Cubic YLaInSn from first principles

YLaInSn was built from CaLaInSn (F-43m) by replacing Ca by Y.

How was it computed?
r2SCAN: meta-GGA DFT (our DFT code), gave the structure
HSE06: hybrid DFT (our DFT code), relaxed for itself

Computing times, on virtual CPUs of a shared AMD EPYC server
Method | k-points | One run
r2SCAN (our DFT code) | 9×9×9 | 24 s on 1 CPU
LAK (VASP) | 9×9×9 | not given
HSE06 (our DFT code) | 7×7×7 | 53 s on 4 CPUs
One run is the wall time to compute the 4-atom cell from scratch, at fixed geometry with those k-points, plus any analysis of its bands, orbitals and charges, which differs between methods.

A machine-learned potential finds that this structure, once disturbed, distorts and gains at least 41 meV per atom. The plasma energy is the unscreened one, from the bands' slopes on the Fermi surface, which was sampled on a fine grid of its own, and not on the k-mesh. It is not the plasmon's energy, which is shifted by transitions between bands. Among metals that have been measured, Drude fits to optical data mostly come within 10% of such values for simple and noble metals. They are up to about 40% lower for transition metals and their compounds, and lower still for strongly correlated ones. The product ρλ of resistivity and mean free path follows from the Fermi surface alone, which was sampled on a fine grid of its own, and not on the k-mesh. It assumes one mean free path λ for all electrons, and gives neither ρ nor λ by itself. The smaller it is, the less resistivity a thin film's or wire's surfaces add. As a guide to real films it is rough: among metals that have been measured, fits to resistivity against thickness match it for some, and are larger for most, at times tenfold. HSE06 tends to make a metal's bands too wide and its moments too large, so a GGA is often nearer to measurement.

Where are the atoms?
The crystal is cubic (F-43m). Its primitive cell in POSCAR format:
YLaInSn
1.0
0 3.866 3.866
3.866 0 3.866
3.866 3.866 0
Y In Sn La
1 1 1 1
Direct
0 0 0
0.75 0.75 0.75
0.25 0.25 0.25
0.5 0.5 0.5

What does the calculation predict?
Formation energy (eV/atom): r2SCAN gives −0.649, HSE06 gives −0.641
Volume per atom (Å³): r2SCAN gives 28.89, HSE06 gives 28.84
Drude plasma energy (mean over directions), in eV: r2SCAN gives 4.31
Resistivity times mean free path, ρλ (mean over directions), in 10⁻¹⁶ Ω m²: r2SCAN gives 18.0

It has no band gap in r2SCAN. It has none in HSE06 either.

What is known of its stability?
At 0 K, r2SCAN finds no imaginary vibration at the zone centre, though PBEsol in our DFT code finds it unstable against strain.